Crystal record: Ta3NbP8 (P1)

This crystal was derived from NbP2 (C2/m) by replacing 75% of the Nb by Ta in an ordered pattern.

Method
VASP relaxed the cell in r2SCAN, with PBE PAW potentials (P, Nb_sv, Ta_pv), a 450 eV cutoff, Gaussian smearing of 0.02 eV. A copy was also relaxed with PBEsol (VASP) and the machine-learned potential MACE-MPA-0.

Computing times, on virtual CPUs of a shared Intel Xeon server
Method | k-points | One run
r2SCAN (VASP) | 6×4×4 | not given
r2SCAN (GPAW) | 6×4×4 | 4.7 min on 6 CPUs
PBEsol (VASP) | 6×4×4 | not given
SCAN+rVV10 (VASP) | 6×4×4 | not given
M06-SX (VASP) | 3×2×2 | not given
HSE06 (VASP) | 3×2×2 | not given
MACE-MPA-0 | n/a | under 1 s on 1 CPU
PBEsol+DMFT (w2dynamics) | 8×6×6 | not given
One run is the wall time to compute the 12-atom cell from scratch, at fixed geometry with those k-points, plus any analysis of its bands, orbitals and charges, which differs between methods. DMFT's k-points and times are for primitive cells, which can have fewer atoms, and one run covers its bands and all the iterations of its loop.

The formation energy's elemental references include orthorhombic P.

Structure
The crystal is triclinic (P1). Its primitive cell in POSCAR format:
Ta3NbP8
1.0
-4.4296 1.646 0.0028
0.0008 6.5863 -0.0007
-0.7554 -1.6459 -6.5665
P Ta Nb
8 3 1
Direct
0.2605 0.8047 0.4747
0.2603 0.303 0.4747
0.7397 0.1963 0.5257
0.7398 0.6963 0.5262
0.2923 0.1522 0.9
0.2922 0.6518 0.9
0.7074 0.848 0.0995
0.7082 0.3477 0.0994
0.8801 0.9799 0.7993
0.8799 0.48 0.7993
0.12 0.0199 0.2006
0.1196 0.5202 0.2005

Stability
At 0 K, MACE-MPA-0 finds no imaginary vibration in a supercell of 24 atoms.

Properties
Formation energy (eV/atom): r2SCAN gives −0.750, PBEsol gives −0.777, MACE-MPA-0 gives −0.638
Volume per atom (Å³): r2SCAN gives 15.97, PBEsol gives 15.58, MACE-MPA-0 gives 15.97
Bulk modulus (GPa): MACE-MPA-0 gives 154

It has no band gap in r2SCAN. Dynamical mean-field theory (PBEsol+DMFT in w2dynamics; U = 3 eV and J = 0.48 eV on Nb d; a static U of 2 eV on P p) describes the paramagnet at 600 K. Such results depend on U and J, and some true Mott insulators stay metals. The paramagnet is a Fermi liquid. It has a mass enhancement of 1.0 and no large unscreened d moment.